Relaxed structures: Ru3FeGa2

In Ru3FeGa2, one Ga atom in 8 was replaced by Ge or Cd. All runs used one cell of 24 atoms, in which the atoms and the lattice relaxed.

Ru3FeGa2 (P4/mmm), spin-polarized, relaxed in r2SCAN:
{"group": "P4/mmm", "cell": {"a": 2.983, "c": 8.951}, "sites": [["Fe", "1a", 0, 0, 0], ["Ga", "2g", 0, 0, 0.3335], ["Ru", "1d", 0.5, 0.5, 0.5], ["Ru", "2h", 0.5, 0.5, 0.1645]]}

Ru3FeGa2 (P4/mmm), spin-polarized, relaxed in r2SCAN+rVV10:
{"group": "P4/mmm", "cell": {"a": 2.973, "c": 8.926}, "sites": [["Fe", "1a", 0, 0, 0], ["Ga", "2g", 0, 0, 0.3335], ["Ru", "1d", 0.5, 0.5, 0.5], ["Ru", "2h", 0.5, 0.5, 0.1643]]}

Ge substituting for Ga in Ru3FeGa2 (P4/mmm), 1 in 8, spin-polarized, relaxed in r2SCAN:
{"group": "I4mm", "cell": {"a": 5.969, "c": 17.89}, "sites": [["Fe", "2a", 0, 0, 0.5002], ["Fe", "2a", 0, 0, 0.999], ["Fe", "4b", 0, 0.5, 0.4999], ["Ga", "2a", 0, 0, 0.335], ["Ga", "2a", 0, 0, 0.6663], ["Ga", "2a", 0, 0, 0.8327], ["Ga", "4b", 0, 0.5, 0.1667], ["Ga", "4b", 0, 0.5, 0.3331], ["Ge", "2a", 0, 0, 0.1673], ["Ru", "8c", 0.2473, 0.2473, 0.0833], ["Ru", "8c", 0.2479, 0.2479, 0.2492], ["Ru", "8c", 0.2494, 0.2494, 0.9176]]}

Ge substituting for Ga in Ru3FeGa2 (P4/mmm), 1 in 8, spin-polarized, relaxed in PBEsol:
{"group": "I4mm", "cell": {"a": 5.922, "c": 17.826}, "sites": [["Fe", "2a", 0, 0, 0.5004], ["Fe", "2a", 0, 0, 0.9986], ["Fe", "4b", 0, 0.5, 0.4999], ["Ga", "2a", 0, 0, 0.3349], ["Ga", "2a", 0, 0, 0.6658], ["Ga", "2a", 0, 0, 0.8333], ["Ga", "4b", 0, 0.5, 0.1663], ["Ga", "4b", 0, 0.5, 0.3334], ["Ge", "2a", 0, 0, 0.1674], ["Ru", "8c", 0.247, 0.247, 0.0816], ["Ru", "8c", 0.2483, 0.2483, 0.2492], ["Ru", "8c", 0.25, 0.25, 0.9193]]}

Cd substituting for Ga in Ru3FeGa2 (P4/mmm), 1 in 8, spin-polarized, relaxed in r2SCAN:
{"group": "I4mm", "cell": {"a": 5.999, "c": 18.017}, "sites": [["Cd", "2a", 0, 0, 0.1643], ["Fe", "2a", 0, 0, 0.0004], ["Fe", "2a", 0, 0, 0.4969], ["Fe", "4b", 0, 0.5, 0.499], ["Ga", "2a", 0, 0, 0.3323], ["Ga", "2a", 0, 0, 0.6686], ["Ga", "2a", 0, 0, 0.8362], ["Ga", "4b", 0, 0.5, 0.1668], ["Ga", "4b", 0, 0.5, 0.3345], ["Ru", "8c", 0.2393, 0.2393, 0.5789], ["Ru", "8c", 0.2447, 0.2447, 0.7536], ["Ru", "8c", 0.2493, 0.2493, 0.4178]]}

Cd substituting for Ga in Ru3FeGa2 (P4/mmm), 1 in 8, spin-polarized, relaxed in PBEsol:
{"group": "I4mm", "cell": {"a": 5.951, "c": 17.957}, "sites": [["Cd", "2a", 0, 0, 0.1635], ["Fe", "2a", 0, 0, 0.0011], ["Fe", "2a", 0, 0, 0.4961], ["Fe", "4b", 0, 0.5, 0.4992], ["Ga", "2a", 0, 0, 0.3331], ["Ga", "2a", 0, 0, 0.6685], ["Ga", "2a", 0, 0, 0.8357], ["Ga", "4b", 0, 0.5, 0.1667], ["Ga", "4b", 0, 0.5, 0.3347], ["Ru", "8c", 0.2396, 0.2396, 0.5774], ["Ru", "8c", 0.2456, 0.2456, 0.7536], ["Ru", "8c", 0.2491, 0.2491, 0.9192]]}

Cd substituting for Ga in Ru3FeGa2 (P4/mmm), 1 in 8, spin-polarized, relaxed in r2SCAN+rVV10:
{"group": "I4mm", "cell": {"a": 5.979, "c": 17.966}, "sites": [["Cd", "2a", 0, 0, 0.1643], ["Fe", "2a", 0, 0, 0.0004], ["Fe", "2a", 0, 0, 0.497], ["Fe", "4b", 0, 0.5, 0.499], ["Ga", "2a", 0, 0, 0.3323], ["Ga", "2a", 0, 0, 0.6685], ["Ga", "2a", 0, 0, 0.8361], ["Ga", "4b", 0, 0.5, 0.1668], ["Ga", "4b", 0, 0.5, 0.3345], ["Ru", "8c", 0.2398, 0.2398, 0.5789], ["Ru", "8c", 0.2448, 0.2448, 0.7535], ["Ru", "8c", 0.2494, 0.2494, 0.4179]]}
